Relaxed structures: InAlO3

Biaxial strain was applied to InAlO3 in the (11-20) plane. Positive strain is tensile. Indices refer to the conventional cell of the ordered crystal (R3m). The atoms and the rest of the lattice relaxed, so that the only stress is the imposed one.

InAlO3 (R3m), relaxed in LAK (VASP):
{"group": "R3m", "cell": {"a": 3.267, "c": 18.017}, "sites": [["Al", "3a", 0, 0, 0.6939], ["In", "3a", 0, 0, 0.1929], ["O", "3a", 0, 0, 0.0281], ["O", "3a", 0, 0, 0.5891], ["O", "3a", 0, 0, 0.7991]]}

InAlO3 (R3m), -1.2% biaxial strain in the (11-20) plane, relaxed in r2SCAN (VASP):
{"group": "Cm", "cell": {"a": 5.549, "b": 3.281, "c": 6.192, "beta": 107.38}, "sites": [["Al", "2a", 0.1954, 0.5, 0.0814], ["In", "2a", 0.1912, 0, 0.5786], ["O", "2a", 0.0323, 0, 0.0845], ["O", "2a", 0.0883, 0.5, 0.7664], ["O", "2a", 0.2959, 0.5, 0.398]]}

InAlO3 (R3m), -1.2% biaxial strain in the (11-20) plane, relaxed in PBEsol (Quantum ESPRESSO):
{"group": "Cm", "cell": {"a": 5.548, "b": 3.281, "c": 6.189, "beta": 107.39}, "sites": [["Al", "2a", 0.1954, 0.5, 0.0814], ["In", "2a", 0.1912, 0, 0.5787], ["O", "2a", 0.0324, 0, 0.0844], ["O", "2a", 0.0878, 0.5, 0.765], ["O", "2a", 0.2963, 0.5, 0.3995]]}

InAlO3 (R3m), -1.2% biaxial strain in the (11-20) plane, relaxed in LAK (VASP):
{"group": "Cm", "cell": {"a": 5.59, "b": 3.305, "c": 6.219, "beta": 107.43}, "sites": [["Al", "2a", 0.1956, 0.5, 0.0816], ["In", "2a", 0.191, 0, 0.5784], ["O", "2a", 0.0323, 0, 0.0846], ["O", "2a", 0.0884, 0.5, 0.7667], ["O", "2a", 0.2958, 0.5, 0.3977]]}

InAlO3 (R3m), -2.4% biaxial strain in the (11-20) plane, relaxed in r2SCAN (VASP):
{"group": "Cm", "cell": {"a": 5.482, "b": 3.324, "c": 6.116, "beta": 107.38}, "sites": [["Al", "2a", 0.1973, 0.5, 0.0815], ["In", "2a", 0.1891, 0, 0.5782], ["O", "2a", 0.0372, 0, 0.0849], ["O", "2a", 0.0875, 0.5, 0.7657], ["O", "2a", 0.2919, 0.5, 0.3987]]}

InAlO3 (R3m), -2.4% biaxial strain in the (11-20) plane, relaxed in PBEsol (Quantum ESPRESSO):
{"group": "Cm", "cell": {"a": 5.481, "b": 3.325, "c": 6.113, "beta": 107.39}, "sites": [["Al", "2a", 0.1973, 0.5, 0.0815], ["In", "2a", 0.189, 0, 0.5783], ["O", "2a", 0.0375, 0, 0.0848], ["O", "2a", 0.0869, 0.5, 0.7642], ["O", "2a", 0.2924, 0.5, 0.4002]]}

InAlO3 (R3m), -2.4% biaxial strain in the (11-20) plane, relaxed in LAK (VASP):
{"group": "Cm", "cell": {"a": 5.522, "b": 3.347, "c": 6.144, "beta": 107.43}, "sites": [["Al", "2a", 0.1975, 0.5, 0.0817], ["In", "2a", 0.189, 0, 0.5783], ["O", "2a", 0.0369, 0, 0.0846], ["O", "2a", 0.0876, 0.5, 0.766], ["O", "2a", 0.2921, 0.5, 0.3983]]}

InAlO3 (R3m), -3.6% biaxial strain in the (11-20) plane, relaxed in r2SCAN (VASP):
{"group": "Cm", "cell": {"a": 5.414, "b": 3.371, "c": 6.041, "beta": 107.38}, "sites": [["Al", "2a", 0.1996, 0.5, 0.0816], ["In", "2a", 0.1866, 0, 0.5778], ["O", "2a", 0.0429, 0, 0.0853], ["O", "2a", 0.0865, 0.5, 0.765], ["O", "2a", 0.2874, 0.5, 0.3994]]}

InAlO3 (R3m), -3.6% biaxial strain in the (11-20) plane, relaxed in PBEsol (Quantum ESPRESSO):
{"group": "Cm", "cell": {"a": 5.414, "b": 3.372, "c": 6.038, "beta": 107.39}, "sites": [["Al", "2a", 0.1996, 0.5, 0.0815], ["In", "2a", 0.1865, 0, 0.5778], ["O", "2a", 0.0433, 0, 0.0852], ["O", "2a", 0.0858, 0.5, 0.7634], ["O", "2a", 0.2878, 0.5, 0.401]]}

InAlO3 (R3m), -3.6% biaxial strain in the (11-20) plane, relaxed in LAK (VASP):
{"group": "Cm", "cell": {"a": 5.454, "b": 3.393, "c": 6.068, "beta": 107.43}, "sites": [["Al", "2a", 0.1993, 0.5, 0.0817], ["In", "2a", 0.1873, 0, 0.5779], ["O", "2a", 0.0418, 0, 0.0851], ["O", "2a", 0.0867, 0.5, 0.7654], ["O", "2a", 0.2879, 0.5, 0.399]]}

InAlO3 (R3m), -3.6% biaxial strain in the (11-20) plane, other dimensions held, relaxed in r2SCAN (VASP):
{"group": "Cm", "cell": {"a": 5.414, "b": 3.243, "c": 6.041, "beta": 107.38}, "sites": [["Al", "2a", 0.1963, 0.5, 0.0816], ["In", "2a", 0.1901, 0, 0.5789], ["O", "2a", 0.0351, 0, 0.0842], ["O", "2a", 0.0886, 0.5, 0.7666], ["O", "2a", 0.2928, 0.5, 0.3976]]}

InAlO3 (R3m), -3.6% biaxial strain in the (11-20) plane, other dimensions held, relaxed in PBEsol (Quantum ESPRESSO):
{"group": "Cm", "cell": {"a": 5.414, "b": 3.242, "c": 6.038, "beta": 107.39}, "sites": [["Al", "2a", 0.1964, 0.5, 0.0816], ["In", "2a", 0.19, 0, 0.579], ["O", "2a", 0.0353, 0, 0.0841], ["O", "2a", 0.0881, 0.5, 0.7651], ["O", "2a", 0.2933, 0.5, 0.3992]]}

InAlO3 (R3m), -3.6% biaxial strain in the (11-20) plane, other dimensions held, relaxed in LAK (VASP):
{"group": "Cm", "cell": {"a": 5.454, "b": 3.267, "c": 6.068, "beta": 107.43}, "sites": [["Al", "2a", 0.1964, 0.5, 0.0817], ["In", "2a", 0.1901, 0, 0.5787], ["O", "2a", 0.0349, 0, 0.0842], ["O", "2a", 0.0886, 0.5, 0.7669], ["O", "2a", 0.2929, 0.5, 0.3974]]}
